VTaMoRu (P4mm)

This crystal was derived from TiTaMoRu (P4mm) by replacing Ti by V.

We optimised the atoms and lattice with plane-wave r2SCAN in our DFT code, keeping the symmetry. For comparison we relaxed it with PBEsol (our DFT code).

Computing times, on virtual CPUs of a shared Intel Xeon server
Method | k-points | One run
r2SCAN (our DFT code) | 12×12×6 | 69 s on 1 CPU
PBEsol (our DFT code) | 12×12×6 | 34 s on 1 CPU
TPSS (Quantum ESPRESSO) | 12×12×6 | not given
MS0 (VASP) | 12×12×6 | not given
HSE06 (our DFT code) | 10×10×5 | 2.2 min on 2 CPUs
One run is the wall time to compute the 4-atom cell from scratch, at fixed geometry with those k-points, plus any analysis of its bands, orbitals and charges, which differs between methods.

The plasma energy is the unscreened one, from the bands' slopes on the Fermi surface, which was sampled on a fine grid of its own, and not on the k-mesh. It is not the plasmon's energy, which is shifted by transitions between bands. Among metals that have been measured, Drude fits to optical data mostly come within 10% of such values for simple and noble metals. They are up to about 40% lower for transition metals and their compounds, and lower still for strongly correlated ones. The mean over directions is a root mean square. Spin-orbit coupling can matter with Ta: in tests on metals with 5d elements, it lowered the plasma energy by 5% typically and 17% at most. The resistivity is only the part that phonons cause in a perfect, ordered crystal, by the Boltzmann equation with harmonic phonons and no thermal expansion. In tests, half of 74 compounds measured 1.1 to 2 times r2SCAN's value, or 1.2 to 2.1 times PBEsol's, in part from their defects. A quarter measured more, carbides often several times as much, and a few about a third less than was computed. Spin-orbit coupling is left out, and can matter with Ta: in tests with Ta, W, Re, Ir and Pt, leaving it out put the resistivity 4 to 36% low. The mean over directions is the inverse of the mean conductivity, and is near a polycrystal's value.

data_VTaMoRu
_symmetry_space_group_name_H-M 'P4mm'
_symmetry_Int_Tables_number 99
_cell_length_a 3.109
_cell_length_b 3.109
_cell_length_c 6.227
_cell_angle_alpha 90
_cell_angle_beta 90
_cell_angle_gamma 90
loop_
_atom_site_label
_atom_site_fract_x
_atom_site_fract_y
_atom_site_fract_z
V1 0 0 0.9942
Mo1 0.5 0.5 0.764
Ru1 0.5 0.5 0.2445
Ta1 0 0 0.498

Property | Method and value
Formation energy (eV/atom) | r2SCAN gives −0.314, PBEsol gives −0.262
Volume per atom (Å³) | r2SCAN gives 15.05, PBEsol gives 14.78
Resistivity from phonons at 300 K (mean over directions), in μΩ cm | r2SCAN gives 11.7, PBEsol gives 12.9
Drude plasma energy (mean over directions), in eV | r2SCAN gives 4.25, PBEsol gives 4.39

It has no band gap in r2SCAN. It has none in HSE06 either.

At 0 K, r2SCAN finds no imaginary vibration in a supercell of 128 atoms.